Tetragonal Cu2HgTiTe4 from first principles

This crystal was built from Cu2HgSiTe4 (I-42m) by replacing Si by Ti.

The geometry is from r2SCAN (VASP, 500 eV cutoff) under symmetry constraints. Values from the machine-learned potential PET-MAD-S 1.6 follow a separate relaxation.

Computing times, on virtual CPUs of a shared server
Method | k-points | One run
r2SCAN (VASP) | 8×8×8 | 3.4 min on 12 CPUs
PET-MAD-S 1.6 | n/a | under 1 s on 1 CPU
One run is the wall time to compute the 8-atom cell from scratch, at fixed geometry with those k-points, plus any analysis of its bands, orbitals and charges, which differs between methods.

Spin-orbit coupling is left out of the properties listed below, though the crystal holds Hg and Te.

data_Cu2HgTiTe4
_symmetry_space_group_name_H-M 'I-42m'
_symmetry_Int_Tables_number 121
_cell_length_a 6.153
_cell_length_b 6.153
_cell_length_c 12.239
_cell_angle_alpha 90
_cell_angle_beta 90
_cell_angle_gamma 90
loop_
_atom_site_label
_atom_site_fract_x
_atom_site_fract_y
_atom_site_fract_z
Ti1 0 0 0.5
Cu1 0 0.5 0.25
Te1 0.2345 0.2345 0.3633
Hg1 0 0 0

Ti has 4 Te at 2.64 Å; Cu has 4 Te at 2.58 Å; Hg has 4 Te at 2.85 Å.

Property | r2SCAN | PET-MAD-S 1.6
Band gap (eV) | 0.17 | n/a
Formation energy (eV/atom) | −0.318 | −0.323
Volume per atom (Å³) | 28.96 | 29.03
Bulk modulus (GPa) | n/a | 52

At 0 K, PET-MAD-S 1.6 finds no imaginary vibration in a supercell of 64 atoms.